Crystal record: Ti2GaN (R3m)

This crystal was built from Ti2AlN (R3m) by replacing Al by Ga.

How was it computed?
The geometry is from r2SCAN (our DFT code, 500 eV cutoff) under symmetry constraints. Values from PBEsol (our DFT code) follow a separate relaxation.

Computing times, on virtual CPUs of a shared AMD EPYC server
Method | k-points | One run
r2SCAN (our DFT code) | 13×13×13 | 62 s on 1 CPU
PBEsol (our DFT code) | 13×13×13 | 42 s on 1 CPU
MVS (VASP) | 13×13×13 | not given
rSCAN (VASP) | 13×13×13 | not given
HSE06 (our DFT code) | 11×11×11 | 55 s on 6 CPUs
HISS (our DFT code) | 11×11×11 | 51 s on 6 CPUs
RPA@r2SCAN (VASP) | n/a | not given
One run is the wall time to compute the 4-atom cell from scratch, at fixed geometry with those k-points, plus any analysis of its bands, orbitals and charges, which differs between methods. The RPA's time for a cell covers about twenty starts of its program, on the primitive cell and several k-meshes, which count as one run.

The plasma energy is the unscreened one, from the bands' slopes on the Fermi surface, which was sampled on a fine grid of its own, and not on the k-mesh. It is not the plasmon's energy, which is shifted by transitions between bands. Among metals that have been measured, Drude fits to optical data mostly come within 10% of such values for simple and noble metals. They are up to about 40% lower for transition metals and their compounds, and lower still for strongly correlated ones. The mean over directions is a root mean square. The resistivity is only the part that phonons cause in a perfect, ordered crystal, by the Boltzmann equation with harmonic phonons and no thermal expansion. In tests, half of 74 compounds measured 1.1 to 2 times r2SCAN's value, or 1.2 to 2.1 times PBEsol's, in part from their defects. A quarter measured more, carbides often several times as much, and a few about a third less than was computed. The mean over directions is the inverse of the mean conductivity, and is near a polycrystal's value.

Where are the atoms?
data_Ti2GaN
_symmetry_space_group_name_H-M 'R3m'
_symmetry_Int_Tables_number 160
_cell_length_a 2.985
_cell_length_b 2.985
_cell_length_c 20.079
_cell_angle_alpha 90
_cell_angle_beta 90
_cell_angle_gamma 120
loop_
_atom_site_label
_atom_site_fract_x
_atom_site_fract_y
_atom_site_fract_z
N1 0 0 0.6106
Ga1 0 0 0.4423
Ti1 0 0 0.0008
Ti2 0 0 0.2185

What does the calculation predict?
Method | Formation energy (eV/atom) | Volume per atom (Å³) | Resistivity from phonons at 300 K (mean over directions), in μΩ cm | Drude plasma energy (mean over directions), in eV
r2SCAN | −1.306 | 12.91 | 23.4 | 3.76
PBEsol | −1.320 | 12.67 | 22.2 | 3.61

It has no band gap in r2SCAN, and the states at the Fermi level are mainly Ti d. It has none in HSE06 or HISS either.

What has been measured?
A sample of this composition has been made, with a cell that fits P63/mmc (quoted by Arusei et al., 2020).

What is known of its stability?
At 0 K, r2SCAN finds no imaginary vibration in a supercell of 500 atoms. The RPA's numerical error is about 5 meV per atom in a crystal with a clear gap and 15 in one without, or at times three times that, so it doesn't resolve smaller differences. In RPA@r2SCAN (VASP), at the r2SCAN geometry, this crystal's formation energy from the elements is −1.189 eV/atom.